Relaxed structures: AuAg9In2

In AuAg9In2, one In atom in 4 was replaced by Al, Cd or Pb. All runs used one cell of 24 atoms, in which the atoms and the lattice relaxed.

Al substituting for In in AuAg9In2 (P4/mmm), 1 in 4, relaxed in r2SCAN (VASP):
{"group": "I4mm", "cell": {"a": 5.894, "c": 24.526}, "sites": [["Ag", "4b", 0, 0.5, 0.0843], ["Ag", "4b", 0, 0.5, 0.2488], ["Ag", "4b", 0, 0.5, 0.417], ["Ag", "8c", 0.2451, 0.2451, 0.5024], ["Ag", "8c", 0.2452, 0.2452, 0.6665], ["Ag", "8c", 0.25, 0.25, 0.331], ["Al", "2a", 0, 0, 0.5857], ["Au", "2a", 0, 0, 0.2477], ["Au", "2a", 0, 0, 0.75], ["In", "2a", 0, 0, 0.0853], ["In", "2a", 0, 0, 0.4146], ["In", "2a", 0, 0, 0.9168]]}

Al substituting for In in AuAg9In2 (P4/mmm), 1 in 4, relaxed in PBEsol (VASP):
{"group": "I4mm", "cell": {"a": 5.824, "c": 24.226}, "sites": [["Ag", "4b", 0, 0.5, 0.0842], ["Ag", "4b", 0, 0.5, 0.2489], ["Ag", "4b", 0, 0.5, 0.417], ["Ag", "8c", 0.2457, 0.2457, 0.5022], ["Ag", "8c", 0.2457, 0.2457, 0.6667], ["Ag", "8c", 0.2499, 0.2499, 0.331], ["Al", "2a", 0, 0, 0.5859], ["Au", "2a", 0, 0, 0.248], ["Au", "2a", 0, 0, 0.7499], ["In", "2a", 0, 0, 0.0854], ["In", "2a", 0, 0, 0.4146], ["In", "2a", 0, 0, 0.9164]]}

Cd substituting for In in AuAg9In2 (P4/mmm), 1 in 4, relaxed in r2SCAN (VASP):
{"group": "I4mm", "cell": {"a": 5.877, "c": 24.964}, "sites": [["Ag", "4b", 0, 0.5, 0.0845], ["Ag", "4b", 0, 0.5, 0.2497], ["Ag", "4b", 0, 0.5, 0.4158], ["Ag", "8c", 0.2494, 0.2494, 0.5003], ["Ag", "8c", 0.2496, 0.2496, 0.6687], ["Ag", "8c", 0.2498, 0.2498, 0.831], ["Au", "2a", 0, 0, 0.25], ["Au", "2a", 0, 0, 0.7496], ["Cd", "2a", 0, 0, 0.5851], ["In", "2a", 0, 0, 0.0854], ["In", "2a", 0, 0, 0.4149], ["In", "2a", 0, 0, 0.9146]]}

Cd substituting for In in AuAg9In2 (P4/mmm), 1 in 4, relaxed in PBEsol (VASP):
{"group": "I4mm", "cell": {"a": 5.812, "c": 24.599}, "sites": [["Ag", "4b", 0, 0.5, 0.0844], ["Ag", "4b", 0, 0.5, 0.2497], ["Ag", "4b", 0, 0.5, 0.4159], ["Ag", "8c", 0.2494, 0.2494, 0.5003], ["Ag", "8c", 0.2496, 0.2496, 0.6687], ["Ag", "8c", 0.2499, 0.2499, 0.831], ["Au", "2a", 0, 0, 0.2499], ["Au", "2a", 0, 0, 0.7498], ["Cd", "2a", 0, 0, 0.5852], ["In", "2a", 0, 0, 0.0856], ["In", "2a", 0, 0, 0.4148], ["In", "2a", 0, 0, 0.9146]]}

Pb substituting for In in AuAg9In2 (P4/mmm), 1 in 4, relaxed in r2SCAN (VASP):
{"group": "I4mm", "cell": {"a": 5.962, "c": 24.738}, "sites": [["Ag", "4b", 0, 0.5, 0.0839], ["Ag", "4b", 0, 0.5, 0.2509], ["Ag", "4b", 0, 0.5, 0.4149], ["Ag", "8c", 0.2457, 0.2457, 0.1711], ["Ag", "8c", 0.2459, 0.2459, 0.9979], ["Ag", "8c", 0.25, 0.25, 0.831], ["Au", "2a", 0, 0, 0.2521], ["Au", "2a", 0, 0, 0.7501], ["In", "2a", 0, 0, 0.0854], ["In", "2a", 0, 0, 0.4145], ["In", "2a", 0, 0, 0.9125], ["Pb", "2a", 0, 0, 0.5859]]}

Pb substituting for In in AuAg9In2 (P4/mmm), 1 in 4, relaxed in PBEsol (VASP):
{"group": "I4mm", "cell": {"a": 5.87, "c": 24.551}, "sites": [["Ag", "4b", 0, 0.5, 0.0837], ["Ag", "4b", 0, 0.5, 0.2508], ["Ag", "4b", 0, 0.5, 0.4151], ["Ag", "8c", 0.2462, 0.2462, 0.1709], ["Ag", "8c", 0.2464, 0.2464, 0.9981], ["Ag", "8c", 0.25, 0.25, 0.831], ["Au", "2a", 0, 0, 0.2518], ["Au", "2a", 0, 0, 0.7501], ["In", "2a", 0, 0, 0.0855], ["In", "2a", 0, 0, 0.4143], ["In", "2a", 0, 0, 0.9126], ["Pb", "2a", 0, 0, 0.5861]]}
